Monoclinic CdPbHg4Se2Te4 from first principles

This crystal was derived from CdHg2SeTe2 (C2; itself made from HgTe by substitution) by replacing 50% of the Cd by Zn in an ordered pattern, then replacing Zn by Pb.

How was it computed?
HSE06: hybrid DFT (our DFT code), gave the structure
r2SCAN: meta-GGA DFT (our DFT code), relaxed for itself
MACE-MPA-0+D3(BJ): machine-learned potential, relaxed for itself

Computing times, on virtual CPUs of a shared AMD EPYC server
Method | k-points | One run
HSE06 (our DFT code) | 6×4×6 | 82 s on 16 CPUs
r2SCAN (our DFT code) | 6×4×6 | 3.3 min on 2 CPUs
r2SCAN+rVV10 (our DFT code) | 6×4×6 | 2 min on 2 CPUs
DD-RSH-CAM (VASP) | 3×2×3 | not given
G0W0@PBEsol (VASP) | 2×2×2 | not given
evGW0@r2SCAN (VASP) | 2×2×2 | not given
MACE-MPA-0+D3(BJ) | n/a | under 1 s on 1 CPU
One run is the wall time to compute the 12-atom cell from scratch, at fixed geometry with those k-points, plus any analysis of its bands, orbitals and charges, which differs between methods. One run of DD-RSH-CAM (VASP) leaves out the run for its permittivity.

Spin-orbit coupling is left out of the properties listed below, though the crystal holds Hg, Pb and Te.

Where are the atoms?
data_CdPbHg4Se2Te4
_symmetry_space_group_name_H-M 'C2'
_symmetry_Int_Tables_number 5
_cell_length_a 21.557
_cell_length_b 4.826
_cell_length_c 7.909
_cell_angle_alpha 90
_cell_angle_beta 101.82
_cell_angle_gamma 90
loop_
_atom_site_label
_atom_site_fract_x
_atom_site_fract_y
_atom_site_fract_z
Se1 0.2479 0.0237 0.7245
Pb1 0 0.763 0.5
Cd1 0 0.3882 0
Te1 0.4088 0.2307 0.1219
Te2 0.0724 0.2055 0.3319
Hg1 0.1713 0.352 0.8112
Hg2 0.1668 0.8625 0.2994

What does the calculation predict?
Property | HSE06 | r2SCAN | MACE-MPA-0+D3(BJ)
Band gap (eV) | 1.80 | 1.36 | n/a
Formation energy (eV/atom) | −0.303 | −0.280 | −0.181
Volume per atom (Å³) | 33.55 | 32.41 | 29.92
Bulk modulus (GPa) | n/a | n/a | 22

In HSE06 the gap is indirect. The self-consistent evGW0@r2SCAN in the program VASP gives a band gap of 2.05 eV. PBEsol in our DFT code disagrees on the band gap, giving 0.63 eV.

What is known of its stability?
At 0 K, MACE-MPA-0+D3(BJ) finds no imaginary vibration in a supercell of 48 atoms.